P2S2Te (I4/mmm)

This crystal was modelled from Bi2O2Te (I4/mmm) by replacing O by S, then replacing Bi by Sb, then replacing Sb by P.

How was it computed?
VASP relaxed the cell in r2SCAN, with PBE PAW potentials (P, S, Te), a 450 eV cutoff, Gaussian smearing of 0.1 eV. That geometry also served for RPA@r2SCAN (VASP). A copy was also relaxed with PBEsol (VASP).

Computing times, on virtual CPUs of a shared Intel Xeon server
Method | k-points | One run
r2SCAN (VASP) | 9×9×9 | 2 min on 1 CPU
PBEsol (VASP) | 9×9×9 | 44 s on 1 CPU
r2SCAN+rVV10 (VASP) | 9×9×9 | 2.8 min on 1 CPU
r2SCAN-L (VASP) | 9×9×9 | 71 s on 1 CPU
HSE06 (VASP) | 5×5×5 | 3 min on 12 CPUs
RPA@r2SCAN (VASP) | n/a | 56 min on 16 CPUs
One run is the wall time to compute the 5-atom cell from scratch, at fixed geometry with those k-points, plus any analysis of its bands, orbitals and charges, which differs between methods. The RPA's time for a cell covers about twenty starts of its program, on the primitive cell and several k-meshes, which count as one run.

A machine-learned potential finds that this structure, once disturbed, distorts and gains at least 405 meV per atom. The formation energy's elemental references include orthorhombic P and the S8 molecule. The RPA's numerical error is about 5 meV per atom in a crystal with a clear gap and 15 in one without, or at times three times that, so it doesn't resolve smaller differences. The density of states is a broadened average over interpolated bands, and can be 20% or more from the value at the Fermi level itself.

Where are the atoms?
data_P2S2Te
_symmetry_space_group_name_H-M 'I4/mmm'
_symmetry_Int_Tables_number 139
_cell_length_a 4.199
_cell_length_b 4.199
_cell_length_c 11.349
_cell_angle_alpha 90
_cell_angle_beta 90
_cell_angle_gamma 90
loop_
_atom_site_label
_atom_site_fract_x
_atom_site_fract_y
_atom_site_fract_z
S1 0 0.5 0.25
Te1 0 0 0
P1 0 0 0.3462

What does the calculation predict?
Method | Formation energy (eV/atom) | Volume per atom (Å³) | Density of states at E_F (states/eV per atom)
r2SCAN | 0.511 | 20.01 | 0.40
PBEsol | 0.312 | 18.56 | 0.29
RPA@r2SCAN | 0.431 | n/a | n/a

It has no band gap in r2SCAN, and the states at the Fermi level are mainly Te p. The machine-learned potential SevenNet-l3i5 has no result, as it relaxes the crystal to another structure.

What is known of its stability?
In r2SCAN it is unstable against its elements.